Relaxed structures: NaBiTi2O6

One point defect at a time was put into NaBiTi2O6: O vacancy (4-fold site); O interstitial; Bi interstitial. The perfect cell has 30 atoms. Its lattice was held, and the atoms relaxed.

NaBiTi2O6 (P4mm), relaxed in PBEsol (VASP):
{"group": "P4mm", "cell": {"a": 5.403, "c": 4.179}, "sites": [["Bi", "1a", 0, 0, 0.3944], ["Na", "1b", 0.5, 0.5, 0.4278], ["O", "2c", 0, 0.5, 0.5572], ["O", "4d", 0.2424, 0.2424, 0.0722], ["Ti", "2c", 0, 0.5, 0.9773]]}

A neutral O vacancy (4-fold site) in NaBiTi2O6 (P4mm), 30-atom cell, relaxed in PBEsol (VASP):
29
Lattice="3.8202 -3.8202 4.1794 3.8202 3.8202 4.1794 -7.6405 0 4.1794" pbc="T T T"
Na 0.097 0 1.755
Bi -3.291 0 2.143
O 1.773 -1.938 2.302
O 1.773 1.938 2.302
Ti 1.883 -1.892 4.05
Ti 1.883 1.892 4.05
O -5.703 0 4.208
Ti -1.767 -1.987 4.321
Ti -1.767 1.987 4.321
O 3.76 -1.893 4.449
O 3.76 1.893 4.449
O 1.96 0 4.59
O 0.018 -1.803 4.712
O 0.018 1.803 4.712
Bi -3.698 0 5.609
Bi 3.889 0 5.803
O -2.169 -1.794 6.323
O -2.169 1.794 6.323
Na 0.279 0 6.377
O 2.076 -2.305 6.728
O 2.076 2.305 6.728
Ti -1.967 -1.916 8.125
Ti -1.967 1.916 8.125
O -0.112 -1.83 8.383
O 1.93 0 8.428
O -0.112 1.83 8.383
O -2.078 0 8.597
O 5.546 0 8.597
Na -0.13 0 10.05

A neutral O interstitial in NaBiTi2O6 (P4mm), 30-atom cell, relaxed in PBEsol (VASP):
31
Lattice="3.8202 -3.8202 4.1794 3.8202 3.8202 4.1794 -7.6405 0 4.1794" pbc="T T T"
Na -0.099 0 2.215
O -6.054 0 3.542
Ti 2.003 -1.863 4.205
O -1.857 0 4.221
O 1.683 0 4.152
Ti 2.003 1.863 4.205
O -0.033 -2.17 4.333
O -0.033 2.17 4.333
O 3.864 -1.68 4.524
O 3.864 1.68 4.524
O -5.921 0 4.999
Na -0.007 0 5.895
Bi -3.498 0 5.963
Bi 4.221 0 6.14
O 1.786 -1.72 6.442
O 1.786 1.72 6.442
O -1.87 -1.574 6.455
O -1.87 1.574 6.455
O 5.818 -1.584 6.618
O 5.818 1.584 6.618
Ti -1.876 -1.883 8.249
Ti 1.877 -1.845 8.199
Ti 1.877 1.845 8.199
Ti -1.876 1.883 8.249
O -0.036 -2.146 8.603
O -0.036 2.146 8.603
O -1.821 0 8.65
O 1.747 0 8.787
O 5.799 0 8.927
Bi 3.869 0 10.013
Na -0.058 0 10.236

A neutral Bi interstitial in NaBiTi2O6 (P4mm), 30-atom cell, relaxed in PBEsol (VASP):
31
Lattice="3.8202 -3.8202 4.1794 3.8202 3.8202 4.1794 -7.6405 0 4.1794" pbc="T T T"
O 2.152 -2.115 2.495
Bi 0.519 -0.007 2.5
O -0.018 1.713 4.061
Ti -1.945 1.839 4.145
O -0.016 -1.696 4.183
Ti 1.954 1.681 4.368
O 3.821 1.859 4.472
Ti 1.969 -1.63 4.556
O -5.746 -0.035 4.742
O -1.994 -0.042 4.722
O 3.806 -1.815 4.754
O 1.971 0.052 5.328
Bi -3.745 -0.431 6.132
Na -0.152 -0.028 6.28
O -1.948 2.155 6.398
O 1.537 2.222 6.408
O 1.603 -2.207 6.472
O 5.91 -1.551 6.477
Bi 4.379 0.04 6.51
O -2.295 -2.138 6.658
Ti -1.952 1.901 8.173
Ti 1.891 1.95 8.158
O -1.898 0.028 8.343
O 2.077 0.027 8.364
O -0.023 -1.969 8.463
Ti -1.864 -1.906 8.484
O 5.346 -0.021 8.582
O -0.027 1.988 8.564
Na 0.126 -0.018 9.576
Bi 3.845 0.055 10.177
Na -0.184 0.099 11.922
